Relaxed structures: WC

In WC, every W atom was replaced by Nb or Mo. Each began in the structure of WC, and the atoms and the lattice relaxed within its symmetry.

NbC (P-6m2), held on the lattice of WC, relaxed in PBE (VASP):
{"group": "P-6m2", "cell": {"a": 2.924, "c": 2.85}, "sites": [["C", "1f", "2/3", "1/3", 0.5], ["Nb", "1a", 0, 0, 0]]}

NbC (P-6m2), held on the lattice of WC, relaxed in r2SCAN (our DFT code):
{"group": "P-6m2", "cell": {"a": 2.912, "c": 2.836}, "sites": [["C", "1f", "2/3", "1/3", 0.5], ["Nb", "1a", 0, 0, 0]]}
